Relaxed structures: Ni2MnSn

In Ni2MnSn, every Ni atom was replaced by Ti, Rh or Ag. Each began in the structure of Ni2MnSn, and the atoms and the lattice relaxed within its symmetry.

Ni2MnSn (Fm-3m), spin-polarized, relaxed in TPSS (VASP):
{"group": "Fm-3m", "cell": {"a": 5.987}, "sites": [["Mn", "4a", 0, 0, 0], ["Ni", "8c", 0.25, 0.25, 0.25], ["Sn", "4b", 0, 0, 0.5]]}

Ti2MnSn (Fm-3m), unstable to distortion according to a learned potential, relaxed in PBE (VASP) (doubtful):
{"group": "Fm-3m", "cell": {"a": 6.369}, "sites": [["Mn", "4a", 0, 0, 0], ["Sn", "4b", 0, 0, 0.5], ["Ti", "8c", 0.25, 0.25, 0.25]]}

Ti2MnSn (Fm-3m), unstable to distortion according to a learned potential, relaxed in TPSS (VASP) (doubtful):
{"group": "Fm-3m", "cell": {"a": 6.311}, "sites": [["Mn", "4a", 0, 0, 0], ["Sn", "4b", 0, 0, 0.5], ["Ti", "8c", 0.25, 0.25, 0.25]]}

Rh2MnSn (Fm-3m), spin-polarized, relaxed in TPSS (VASP):
{"group": "Fm-3m", "cell": {"a": 6.243}, "sites": [["Mn", "4a", 0, 0, 0], ["Rh", "8c", 0.25, 0.25, 0.25], ["Sn", "4b", 0, 0, 0.5]]}

Ag2MnSn (Fm-3m), spin-polarized, unstable to distortion according to a learned potential, relaxed in PBEsol (Quantum ESPRESSO):
{"group": "Fm-3m", "cell": {"a": 6.552}, "sites": [["Ag", "8c", 0.25, 0.25, 0.25], ["Mn", "4a", 0, 0, 0], ["Sn", "4b", 0, 0, 0.5]]}

Ag2MnSn (Fm-3m), spin-polarized, unstable to distortion according to a learned potential, relaxed in TPSS (VASP):
{"group": "Fm-3m", "cell": {"a": 6.612}, "sites": [["Ag", "8c", 0.25, 0.25, 0.25], ["Mn", "4a", 0, 0, 0], ["Sn", "4b", 0, 0, 0.5]]}

Ag2MnSn (Fm-3m), held on the lattice of Ni2MnSn, spin-polarized, relaxed in PBEsol (Quantum ESPRESSO):
{"group": "Fm-3m", "cell": {"a": 5.962}, "sites": [["Ag", "8c", 0.25, 0.25, 0.25], ["Mn", "4a", 0, 0, 0], ["Sn", "4b", 0, 0, 0.5]]}

Ag2MnSn (Fm-3m), held on the lattice of Ni2MnSn, spin-polarized, relaxed in PBE (VASP):
{"group": "Fm-3m", "cell": {"a": 6.057}, "sites": [["Ag", "8c", 0.25, 0.25, 0.25], ["Mn", "4a", 0, 0, 0], ["Sn", "4b", 0, 0, 0.5]]}

Ag2MnSn (Fm-3m), held on the lattice of Ni2MnSn, spin-polarized, relaxed in TPSS (VASP):
{"group": "Fm-3m", "cell": {"a": 5.987}, "sites": [["Ag", "8c", 0.25, 0.25, 0.25], ["Mn", "4a", 0, 0, 0], ["Sn", "4b", 0, 0, 0.5]]}
